Relaxed structures: MgZn2Se2Te

One point defect at a time was put into MgZn2Se2Te: Te vacancy; H interstitial. The perfect cell has 24 atoms. Its lattice was held, and the atoms relaxed.

MgZn2Se2Te (P21), relaxed in r2SCAN (VASP):
{"group": "P2_1", "cell": {"a": 4.178, "b": 6.857, "c": 11.031, "beta": 100.92}, "sites": [["Mg", "2a", 0.0561, 0.0094, 0.1124], ["Se", "2a", 0.0559, 0.3886, 0.1131], ["Se", "2a", 0.3904, 0.3701, 0.7805], ["Te", "2a", 0.2799, 0.8649, 0.5596], ["Zn", "2a", 0.2825, 0.4822, 0.5652], ["Zn", "2a", 0.3933, 0.0099, 0.7851]]}

MgZn2Se2Te (P21), relaxed in PBEsol (GPAW):
{"group": "P2_1", "cell": {"a": 4.155, "b": 6.819, "c": 10.965, "beta": 100.92}, "sites": [["Mg", "2a", 0.0566, 0.99, 0.1131], ["Se", "2a", 0.0571, 0.6094, 0.1143], ["Se", "2a", 0.3894, 0.6313, 0.7788], ["Te", "2a", 0.2797, 0.1358, 0.5595], ["Zn", "2a", 0.2821, 0.5178, 0.5642], ["Zn", "2a", 0.3921, 0.9907, 0.7842]]}

A neutral Te vacancy in MgZn2Se2Te (P21), 24-atom cell, relaxed in r2SCAN (VASP):
23
Lattice="4.1784 0 6.857 4.1784 0 -6.857 2.0892 10.8309 0" pbc="T T T"
Se 4.167 1.201 -6.096
Mg 4.166 1.371 -3.501
Zn 4.307 8.397 -3.525
Zn 6.855 4.874 -3.158
Te 4.436 5.957 -2.671
Se 6.312 9.684 -2.713
Se 6.306 2.385 -2.551
Se 2.034 2.416 -2.542
Zn 2.062 2.302 -0.094
Zn 6.268 2.306 -0.103
Zn 4.238 6.066 -0.1
Mg 2.096 9.602 -0.091
Mg 6.294 9.619 -0.104
Se 4.168 1.199 0.764
Zn 8.351 6.001 0.803
Se 4.199 8.416 0.799
Se 8.369 8.422 0.834
Te 2.202 4.747 0.906
Te 6.169 4.712 1.037
Zn 4.204 8.954 3.142
Mg 4.189 1.159 3.388
Zn 5.099 4.634 3.627
Se 6.326 9.49 4.162

A neutral Te vacancy in MgZn2Se2Te (P21), 24-atom cell, relaxed in PBEsol (GPAW):
23
Lattice="4.1546 0 6.8187 4.1546 0 -6.8187 2.0773 10.7668 0" pbc="T T T"
Se 4.139 1.21 -6.074
Mg 4.145 1.377 -3.481
Zn 4.285 8.335 -3.505
Zn 6.806 4.873 -3.147
Te 4.378 5.893 -2.684
Se 6.277 9.615 -2.715
Se 6.278 2.416 -2.533
Se 2.026 2.453 -2.522
Zn 2.054 2.292 -0.092
Zn 6.224 2.306 -0.102
Zn 4.218 6.006 -0.119
Mg 2.085 9.541 -0.089
Mg 6.255 9.551 -0.108
Se 4.144 1.201 0.747
Zn 8.307 5.943 0.843
Se 4.175 8.327 0.788
Se 8.321 8.354 0.839
Te 2.207 4.707 0.928
Te 6.12 4.676 1.046
Zn 4.188 8.861 3.123
Mg 4.171 1.162 3.373
Zn 5.07 4.659 3.614
Se 6.301 9.422 4.128

A neutral H interstitial in MgZn2Se2Te (P21), 24-atom cell, spin-polarized, relaxed in r2SCAN (VASP):
25
Lattice="4.1784 0 6.857 4.1784 0 -6.857 2.0892 10.8309 0" pbc="T T T"
Se 4.011 1.351 -6.109
Zn 4.109 8.647 -3.696
Mg 4.093 1.28 -3.553
Zn 6.158 4.756 -3.474
Se 6.204 9.657 -2.784
Se 6.183 2.463 -2.617
Te 4.102 6.179 -2.624
H 4.106 10.731 -0.829
Zn 2.015 1.519 -0.417
Zn 6.205 2.467 -0.161
Mg 2.169 9.792 -0.201
Mg 5.992 9.796 -0.194
Zn 4.034 6.145 0.015
Zn 8.35 6.316 0.076
Se 4.197 1.368 0.743
Se 8.27 8.65 0.7
Te 1.971 4.729 0.777
Te 6.213 4.907 0.832
Se 4.07 8.406 0.861
Mg 4.098 1.286 3.296
Zn 4.096 8.546 3.296
Zn 6.185 4.798 3.458
Se 6.173 9.656 4.06
Se 6.187 2.476 4.186
Te 4.07 6.105 4.291

A neutral H interstitial in MgZn2Se2Te (P21), 24-atom cell, spin-polarized, relaxed in PBEsol (GPAW):
25
Lattice="4.1546 0 6.8187 4.1546 0 -6.8187 2.0773 10.7668 0" pbc="T T T"
Se 3.972 1.361 -6.077
Zn 4.079 8.566 -3.677
Mg 4.066 1.275 -3.52
Zn 6.138 4.737 -3.481
Se 6.155 9.585 -2.77
Se 6.15 2.468 -2.594
Te 4.095 6.134 -2.613
H 4.075 10.7 -0.827
Zn 1.999 1.572 -0.387
Zn 6.159 2.485 -0.157
Mg 2.151 9.739 -0.199
Mg 5.978 9.72 -0.18
Zn 3.992 6.086 0.012
Zn 8.319 6.24 0.072
Se 4.181 1.364 0.735
Te 1.964 4.64 0.746
Se 8.236 8.567 0.696
Te 6.176 4.897 0.826
Se 4.041 8.342 0.853
Mg 4.082 1.279 3.292
Zn 4.062 8.49 3.279
Zn 6.155 4.797 3.435
Se 6.14 9.579 4.027
Se 6.152 2.493 4.177
Te 4.045 6.069 4.263
